Relaxed structures: Ge3SiC2

In Ge3SiC2, every Ge atom was replaced by Sn or Pb. Each began in the structure of Ge3SiC2, and the atoms and the lattice relaxed within its symmetry.

Ge3SiC2 (P3m1), unstable to distortion according to a learned potential, relaxed in r2SCAN+rVV10 (our DFT code):
{"group": "P3m1", "cell": {"a": 3.045, "c": 11.451}, "sites": [["C", "1b", "1/3", "2/3", 0.481], ["C", "1b", "1/3", "2/3", 0.6117], ["Ge", "1a", 0, 0, 0.8933], ["Ge", "1c", "2/3", "1/3", 0.183], ["Ge", "1c", "2/3", "1/3", 0.4025], ["Si", "1a", 0, 0, 0.6786]]}

Ge3SiC2 (P3m1), unstable to distortion according to a learned potential, relaxed in rVV10 (our DFT code):
{"group": "P3m1", "cell": {"a": 3.104, "c": 11.595}, "sites": [["C", "1b", "1/3", "2/3", 0.4825], ["C", "1b", "1/3", "2/3", 0.6118], ["Ge", "1a", 0, 0, 0.8941], ["Ge", "1c", "2/3", "1/3", 0.1806], ["Ge", "1c", "2/3", "1/3", 0.4029], ["Si", "1a", 0, 0, 0.6782]]}

Ge3SiC2 (P3m1), unstable to distortion according to a learned potential, relaxed in LDA (SIESTA):
{"group": "P3m1", "cell": {"a": 3.034, "c": 11.259}, "sites": [["C", "1b", "1/3", "2/3", 0.4802], ["C", "1b", "1/3", "2/3", 0.6134], ["Ge", "1a", 0, 0, 0.9004], ["Ge", "1c", "2/3", "1/3", 0.175], ["Ge", "1c", "2/3", "1/3", 0.3997], ["Si", "1a", 0, 0, 0.6813]]}

Sn3SiC2 (P3m1), unstable to distortion according to a learned potential, relaxed in r2SCAN+rVV10 (our DFT code):
{"group": "P3m1", "cell": {"a": 3.253, "c": 12.298}, "sites": [["C", "1b", "1/3", "2/3", 0.4948], ["C", "1b", "1/3", "2/3", 0.6159], ["Si", "1a", 0, 0, 0.6743], ["Sn", "1a", 0, 0, 0.891], ["Sn", "1c", "2/3", "1/3", 0.1686], ["Sn", "1c", "2/3", "1/3", 0.4054]]}

Sn3SiC2 (P3m1), unstable to distortion according to a learned potential, relaxed in LDA (SIESTA):
{"group": "P3m1", "cell": {"a": 3.234, "c": 12.105}, "sites": [["C", "1b", "1/3", "2/3", 0.4945], ["C", "1b", "1/3", "2/3", 0.6181], ["Si", "1a", 0, 0, 0.6768], ["Sn", "1a", 0, 0, 0.8964], ["Sn", "1c", "2/3", "1/3", 0.1618], ["Sn", "1c", "2/3", "1/3", 0.4025]]}

Pb3SiC2 (P3m1), relaxed in r2SCAN+rVV10 (our DFT code):
{"group": "P3m1", "cell": {"a": 3.325, "c": 12.724}, "sites": [["C", "1b", "1/3", "2/3", 0.5052], ["C", "1b", "1/3", "2/3", 0.6185], ["Pb", "1a", 0, 0, 0.8927], ["Pb", "1c", "2/3", "1/3", 0.1545], ["Pb", "1c", "2/3", "1/3", 0.4028], ["Si", "1a", 0, 0, 0.6762]]}

Pb3SiC2 (P3m1), relaxed in rVV10 (our DFT code):
{"group": "P3m1", "cell": {"a": 3.393, "c": 12.962}, "sites": [["C", "1b", "1/3", "2/3", 0.5086], ["C", "1b", "1/3", "2/3", 0.6182], ["Pb", "1a", 0, 0, 0.8954], ["Pb", "1c", "2/3", "1/3", 0.1483], ["Pb", "1c", "2/3", "1/3", 0.4015], ["Si", "1a", 0, 0, 0.6779]]}

Pb3SiC2 (P3m1), relaxed in LDA (SIESTA):
{"group": "P3m1", "cell": {"a": 3.305, "c": 12.566}, "sites": [["C", "1b", "1/3", "2/3", 0.5049], ["C", "1b", "1/3", "2/3", 0.6208], ["Pb", "1a", 0, 0, 0.8968], ["Pb", "1c", "2/3", "1/3", 0.1497], ["Pb", "1c", "2/3", "1/3", 0.3997], ["Si", "1a", 0, 0, 0.678]]}

Sn3SiC2 (P3m1), held on the lattice of Ge3SiC2, relaxed in r2SCAN+rVV10 (our DFT code):
{"group": "P3m1", "cell": {"a": 3.045, "c": 11.452}, "sites": [["C", "1b", "1/3", "2/3", 0.4961], ["C", "1b", "1/3", "2/3", 0.6234], ["Si", "1a", 0, 0, 0.6835], ["Sn", "1a", 0, 0, 0.9056], ["Sn", "1c", "2/3", "1/3", 0.1479], ["Sn", "1c", "2/3", "1/3", 0.3935]]}

Sn3SiC2 (P3m1), held on the lattice of Ge3SiC2, relaxed in rVV10 (our DFT code):
{"group": "P3m1", "cell": {"a": 3.104, "c": 11.592}, "sites": [["C", "1b", "1/3", "2/3", 0.4971], ["C", "1b", "1/3", "2/3", 0.6229], ["Si", "1a", 0, 0, 0.683], ["Sn", "1a", 0, 0, 0.9049], ["Sn", "1c", "2/3", "1/3", 0.148], ["Sn", "1c", "2/3", "1/3", 0.3941]]}

Sn3SiC2 (P3m1), held on the lattice of Ge3SiC2, relaxed in LDA (SIESTA):
{"group": "P3m1", "cell": {"a": 3.033, "c": 11.259}, "sites": [["C", "1b", "1/3", "2/3", 0.4951], ["C", "1b", "1/3", "2/3", 0.6248], ["Si", "1a", 0, 0, 0.6852], ["Sn", "1a", 0, 0, 0.9079], ["Sn", "1c", "2/3", "1/3", 0.1454], ["Sn", "1c", "2/3", "1/3", 0.3915]]}
